Relaxed structures: Hf2CrSi2

In Hf2CrSi2, one Cr atom in 6 was replaced by Ti, Cu or W. All runs used one cell of 30 atoms, in which the atoms and the lattice relaxed.

Hf2CrSi2 (P4/mbm), relaxed in r2SCAN (our DFT code):
{"group": "P4/mbm", "cell": {"a": 6.46, "c": 3.81}, "sites": [["Cr", "2b", 0, 0, 0.5], ["Hf", "4g", 0.1744, 0.6744, 0], ["Si", "4h", 0.1309, 0.3691, 0.5]]}

Hf2CrSi2 (P4/mbm), relaxed in N12 (VASP):
{"group": "P4/mbm", "cell": {"a": 6.43, "c": 3.795}, "sites": [["Cr", "2b", 0, 0, 0.5], ["Hf", "4g", 0.175, 0.675, 0], ["Si", "4h", 0.131, 0.369, 0.5]]}

Ti substituting for Cr in Hf2CrSi2 (P4/mbm), 1 in 6, relaxed in r2SCAN (our DFT code):
{"group": "P4/m", "cell": {"a": 6.513, "c": 11.388}, "sites": [["Cr", "1c", 0.5, 0.5, 0], ["Cr", "2g", 0, 0, 0.3303], ["Cr", "2h", 0.5, 0.5, 0.3335], ["Hf", "4k", 0.1748, 0.6739, 0.5], ["Hf", "8l", 0.177, 0.6724, 0.168], ["Si", "4j", 0.134, 0.3745, 0], ["Si", "8l", 0.1293, 0.3691, 0.3339], ["Ti", "1a", 0, 0, 0]]}

Ti substituting for Cr in Hf2CrSi2 (P4/mbm), 1 in 6, relaxed in PBEsol (our DFT code):
{"group": "P4/m", "cell": {"a": 6.469, "c": 11.356}, "sites": [["Cr", "1c", 0.5, 0.5, 0], ["Cr", "2g", 0, 0, 0.3298], ["Cr", "2h", 0.5, 0.5, 0.3333], ["Hf", "4k", 0.1739, 0.6734, 0.5], ["Hf", "8l", 0.1759, 0.6725, 0.1677], ["Si", "4j", 0.1357, 0.3746, 0], ["Si", "8l", 0.1307, 0.368, 0.3338], ["Ti", "1a", 0, 0, 0]]}

Ti substituting for Cr in Hf2CrSi2 (P4/mbm), 1 in 6, relaxed in N12 (VASP):
{"group": "P4/m", "cell": {"a": 6.478, "c": 11.345}, "sites": [["Cr", "1c", 0.5, 0.5, 0], ["Cr", "2g", 0, 0, 0.329], ["Cr", "2h", 0.5, 0.5, 0.333], ["Hf", "4k", 0.1752, 0.6747, 0.5], ["Hf", "8l", 0.1771, 0.6738, 0.1677], ["Si", "4j", 0.1344, 0.3749, 0], ["Si", "8l", 0.1297, 0.369, 0.3338], ["Ti", "1a", 0, 0, 0]]}

Ti substituting for Cr in Hf2CrSi2 (P4/mbm), 1 in 6, relaxed in HSE06 (our DFT code):
{"group": "P4/m", "cell": {"a": 6.526, "c": 11.365}, "sites": [["Cr", "1c", 0.5, 0.5, 0], ["Cr", "2g", 0, 0, 0.3311], ["Cr", "2h", 0.5, 0.5, 0.3341], ["Hf", "4k", 0.1763, 0.6745, 0.5], ["Hf", "8l", 0.1788, 0.6721, 0.1687], ["Si", "4j", 0.1323, 0.3735, 0], ["Si", "8l", 0.1278, 0.3698, 0.334], ["Ti", "1a", 0, 0, 0]]}

Cu substituting for Cr in Hf2CrSi2 (P4/mbm), 1 in 6, relaxed in r2SCAN (our DFT code):
{"group": "P4/m", "cell": {"a": 6.438, "c": 11.533}, "sites": [["Cr", "1c", 0.5, 0.5, 0], ["Cr", "2g", 0, 0, 0.3399], ["Cr", "2h", 0.5, 0.5, 0.3275], ["Cu", "1a", 0, 0, 0], ["Hf", "4k", 0.1742, 0.6743, 0.5], ["Hf", "8l", 0.1753, 0.6737, 0.1684], ["Si", "4j", 0.1335, 0.3749, 0], ["Si", "8l", 0.1311, 0.3686, 0.3339]]}

Cu substituting for Cr in Hf2CrSi2 (P4/mbm), 1 in 6, relaxed in PBEsol (our DFT code):
{"group": "P4/m", "cell": {"a": 6.393, "c": 11.515}, "sites": [["Cr", "1c", 0.5, 0.5, 0], ["Cr", "2g", 0, 0, 0.3433], ["Cr", "2h", 0.5, 0.5, 0.3253], ["Cu", "1a", 0, 0, 0], ["Hf", "4k", 0.1741, 0.6734, 0.5], ["Hf", "8l", 0.1739, 0.6739, 0.1682], ["Si", "4j", 0.135, 0.374, 0], ["Si", "8l", 0.1326, 0.3674, 0.3339]]}

Cu substituting for Cr in Hf2CrSi2 (P4/mbm), 1 in 6, relaxed in N12 (VASP):
{"group": "P4/m", "cell": {"a": 6.414, "c": 11.47}, "sites": [["Cr", "1c", 0.5, 0.5, 0], ["Cr", "2g", 0, 0, 0.342], ["Cr", "2h", 0.5, 0.5, 0.3254], ["Cu", "1a", 0, 0, 0], ["Hf", "4k", 0.175, 0.6751, 0.5], ["Hf", "8l", 0.1754, 0.6751, 0.1678], ["Si", "4j", 0.1341, 0.3759, 0], ["Si", "8l", 0.1314, 0.3687, 0.3337]]}

Cu substituting for Cr in Hf2CrSi2 (P4/mbm), 1 in 6, relaxed in HSE06 (our DFT code):
{"group": "P4/m", "cell": {"a": 6.467, "c": 11.475}, "sites": [["Cr", "1c", 0.5, 0.5, 0], ["Cr", "2g", 0, 0, 0.3353], ["Cr", "2h", 0.5, 0.5, 0.3289], ["Cu", "1a", 0, 0, 0], ["Hf", "4k", 0.1747, 0.675, 0.5], ["Hf", "8l", 0.1774, 0.6729, 0.1688], ["Si", "4j", 0.1324, 0.3759, 0], ["Si", "8l", 0.1298, 0.3697, 0.334]]}

W substituting for Cr in Hf2CrSi2 (P4/mbm), 1 in 6, relaxed in r2SCAN (our DFT code):
{"group": "P4/m", "cell": {"a": 6.498, "c": 11.386}, "sites": [["Cr", "1c", 0.5, 0.5, 0], ["Cr", "2g", 0, 0, 0.331], ["Cr", "2h", 0.5, 0.5, 0.3353], ["Hf", "4k", 0.1744, 0.6745, 0.5], ["Hf", "8l", 0.1746, 0.6742, 0.1673], ["Si", "4j", 0.1341, 0.3745, 0], ["Si", "8l", 0.1304, 0.3696, 0.3336], ["W", "1a", 0, 0, 0]]}

W substituting for Cr in Hf2CrSi2 (P4/mbm), 1 in 6, relaxed in PBEsol (our DFT code):
{"group": "P4/m", "cell": {"a": 6.456, "c": 11.351}, "sites": [["Cr", "1c", 0.5, 0.5, 0], ["Cr", "2g", 0, 0, 0.3306], ["Cr", "2h", 0.5, 0.5, 0.3353], ["Hf", "4k", 0.1736, 0.6739, 0.5], ["Hf", "8l", 0.1737, 0.6742, 0.167], ["Si", "4j", 0.1359, 0.3747, 0], ["Si", "8l", 0.1317, 0.3685, 0.3336], ["W", "1a", 0, 0, 0]]}

W substituting for Cr in Hf2CrSi2 (P4/mbm), 1 in 6, relaxed in N12 (VASP):
{"group": "P4/m", "cell": {"a": 6.465, "c": 11.35}, "sites": [["Cr", "1c", 0.5, 0.5, 0], ["Cr", "2g", 0, 0, 0.3303], ["Cr", "2h", 0.5, 0.5, 0.3357], ["Hf", "4k", 0.175, 0.6751, 0.5], ["Hf", "8l", 0.1751, 0.6753, 0.1673], ["Si", "4j", 0.1348, 0.3752, 0], ["Si", "8l", 0.1306, 0.3694, 0.3337], ["W", "1a", 0, 0, 0]]}

W substituting for Cr in Hf2CrSi2 (P4/mbm), 1 in 6, relaxed in HSE06 (our DFT code):
{"group": "P4/m", "cell": {"a": 6.514, "c": 11.348}, "sites": [["Cr", "1c", 0.5, 0.5, 0], ["Cr", "2g", 0, 0, 0.3317], ["Cr", "2h", 0.5, 0.5, 0.3356], ["Hf", "4k", 0.1758, 0.6753, 0.5], ["Hf", "8l", 0.1759, 0.6743, 0.1679], ["Si", "4j", 0.1322, 0.3736, 0], ["Si", "8l", 0.1289, 0.3706, 0.3336], ["W", "1a", 0, 0, 0]]}
